Relaxed structures: SnS2

In SnS2, one Sn atom in 8 was replaced by Na, Si or Pd. All runs used one cell of 24 atoms, in which the atoms and the lattice relaxed.

Na substituting for Sn in SnS2 (I41/amd), 1 in 8, spin-polarized, relaxed in r2SCAN:
24
Lattice="-5.2775 -0.3037 -5.2669 -5.1582 -0.0022 5.1477 0.3076 10.9447 0.302" pbc="T T T"
S -6.33 1.361 -4.034
Sn -6.429 3.919 -3.795
S -3.802 4.059 -3.705
Sn -3.822 6.612 -3.717
S -3.823 9.167 -3.74
Sn -6.199 1.146 -1.616
S -3.785 0.92 -1.497
S -6.316 9.546 -1.279
S -6.269 3.687 -1.212
S -8.939 6.51 -1.163
Sn -8.833 3.961 -1.098
S -3.695 6.723 -1.147
Sn -3.734 9.308 -1.111
S -8.751 1.216 -0.568
S -7.286 1.066 0.876
Na -3.815 1.275 1.28
Sn -6.442 9.247 1.278
S -6.384 6.701 1.385
S -1.117 6.807 1.427
S -3.982 9.486 1.381
S -3.644 4.028 1.706
S -6.342 9.32 3.893
Sn -6.251 6.759 3.974
S -6.169 4.198 4.069

Na substituting for Sn in SnS2 (I41/amd), 1 in 8, spin-polarized, relaxed in PBEsol:
24
Lattice="-5.2391 -0.3288 -5.2256 -5.1044 -0.0035 5.0913 0.3341 10.8984 0.3257" pbc="T T T"
S -6.211 1.343 -4.034
Sn -6.36 3.889 -3.75
Sn -3.778 6.566 -3.676
S -3.813 9.123 -3.705
S -3.748 4.013 -3.626
Sn -6.141 1.125 -1.601
S -3.715 0.89 -1.535
S -6.274 9.505 -1.274
S -6.187 3.642 -1.163
S -8.821 6.452 -1.171
Sn -8.745 3.904 -1.073
S -3.66 6.667 -1.11
Sn -3.689 9.243 -1.091
S -8.712 1.181 -0.53
S -7.252 1.049 0.909
Na -3.726 1.251 1.237
S -6.295 6.664 1.347
Sn -6.38 9.21 1.277
S -1.108 6.792 1.437
S -3.92 9.433 1.392
S -3.604 3.995 1.692
Sn -6.165 6.721 3.929
S -6.245 9.272 3.875
S -6.106 4.17 4.017

Si substituting for Sn in SnS2 (I41/amd), 1 in 8, relaxed in r2SCAN:
{"group": "P2/m", "cell": {"a": 7.24, "b": 7.38, "c": 10.319, "beta": 91.55}, "sites": [["S", "2m", 0.0118, 0, 0.751], ["S", "2m", 0.4935, 0, 0.2506], ["S", "2n", 0.0107, 0.5, 0.7521], ["S", "2n", 0.4933, 0.5, 0.2271], ["S", "4o", 0.2506, 0.2461, 0.504], ["S", "4o", 0.2721, 0.271, 0.002], ["Si", "1e", 0.5, 0.5, 0], ["Sn", "1b", 0, 0.5, 0], ["Sn", "1c", 0, 0, 0.5], ["Sn", "1g", 0.5, 0, 0.5], ["Sn", "4o", 0.2601, 0.25, 0.7545]]}

Si substituting for Sn in SnS2 (I41/amd), 1 in 8, relaxed in PBEsol:
{"group": "P2/m", "cell": {"a": 7.181, "b": 7.335, "c": 10.241, "beta": 91.71}, "sites": [["S", "2m", 0.0098, 0, 0.7521], ["S", "2m", 0.4894, 0, 0.2491], ["S", "2n", 0.0089, 0.5, 0.7506], ["S", "2n", 0.4895, 0.5, 0.2274], ["S", "4o", 0.2504, 0.2488, 0.5026], ["S", "4o", 0.2738, 0.2694, 0.0036], ["Si", "1e", 0.5, 0.5, 0], ["Sn", "1b", 0, 0.5, 0], ["Sn", "1c", 0, 0, 0.5], ["Sn", "1g", 0.5, 0, 0.5], ["Sn", "4o", 0.261, 0.25, 0.7544]]}

Pd substituting for Sn in SnS2 (I41/amd), 1 in 8, relaxed in r2SCAN:
{"group": "P2/m", "cell": {"a": 7.316, "b": 7.367, "c": 10.347, "beta": 90.6}, "sites": [["Pd", "1e", 0.5, 0.5, 0], ["S", "2m", 0.0083, 0, 0.7508], ["S", "2m", 0.4985, 0, 0.7477], ["S", "2n", 0.0053, 0.5, 0.7503], ["S", "2n", 0.4983, 0.5, 0.7673], ["S", "4o", 0.2502, 0.2456, 0.5026], ["S", "4o", 0.2652, 0.2697, 0.999], ["Sn", "1b", 0, 0.5, 0], ["Sn", "1c", 0, 0, 0.5], ["Sn", "1g", 0.5, 0, 0.5], ["Sn", "4o", 0.2531, 0.2513, 0.7514]]}

Pd substituting for Sn in SnS2 (I41/amd), 1 in 8, relaxed in PBEsol:
{"group": "P2/m", "cell": {"a": 7.262, "b": 7.315, "c": 10.262, "beta": 90.63}, "sites": [["Pd", "1e", 0.5, 0.5, 0], ["S", "2m", 0.0055, 0, 0.7523], ["S", "2m", 0.499, 0, 0.251], ["S", "2n", 0.0021, 0.5, 0.7484], ["S", "2n", 0.4992, 0.5, 0.2323], ["S", "4o", 0.2501, 0.2483, 0.5009], ["S", "4o", 0.267, 0.2692, 0.0003], ["Sn", "1b", 0, 0.5, 0], ["Sn", "1c", 0, 0, 0.5], ["Sn", "1g", 0.5, 0, 0.5], ["Sn", "4o", 0.2527, 0.2515, 0.751]]}
